Computed properties of Li2IrZn (F-43m)

Li2IrZn was modelled from Li2IrGa (F-43m) by replacing Ga by Zn.

Method
Structure relaxed by PBEsol in the program GPAW. Relaxed separately: the machine-learned potential PET-OMAD-S and optB86b-vdW (VASP).

Computing times, on virtual CPUs of a shared server
Method | k-points | One run
PBEsol (GPAW) | 11×11×11 | 28 s on 2 CPUs
optB86b-vdW (VASP) | 11×11×11 | not given
PET-OMAD-S | n/a | under 1 s on 1 CPU
One run is the wall time to compute the 4-atom cell from scratch, at fixed geometry with those k-points, plus any analysis of its bands, orbitals and charges, which differs between methods.

The density of states is a broadened average over interpolated bands, and can be 20% or more from the value at the Fermi level itself. The Fermi velocity is from interpolated bands, which at times puts it 10 to 20% too low.

Properties
Property | Method and value
Formation energy (eV/atom) | PBEsol gives −0.130, PET-OMAD-S gives −0.151, optB86b-vdW gives −0.188
Volume per atom (Å³) | PBEsol gives 13.06, PET-OMAD-S gives 12.91, optB86b-vdW gives 13.33
Bulk modulus (GPa) | PBEsol gives 95, PET-OMAD-S gives 97
Density of states at E_F (states/eV per atom) | PBEsol gives 0.31, optB86b-vdW gives 0.32
Shear modulus (GPa) | PBEsol gives 35, PET-OMAD-S gives 29
Highest phonon at Γ (cm⁻¹) | PBEsol gives 439, PET-OMAD-S gives 425, optB86b-vdW gives 427
Mean Fermi velocity (10⁵ m/s) | PBEsol gives 6.1, optB86b-vdW gives 5.9

It has no band gap in PBEsol, and the states at the Fermi level are mainly Ir d.

Stability
At 0 K, PBEsol finds no imaginary vibration at the zone centre.

Structure
The crystal is cubic (F-43m). Its primitive cell in POSCAR format:
Li2IrZn
1.0
0 2.9668 2.9668
2.9668 0 2.9668
2.9668 2.9668 0
Li Zn Ir
2 1 1
Direct
0.5 0.5 0.5
0.75 0.75 0.75
0.25 0.25 0.25
0 0 0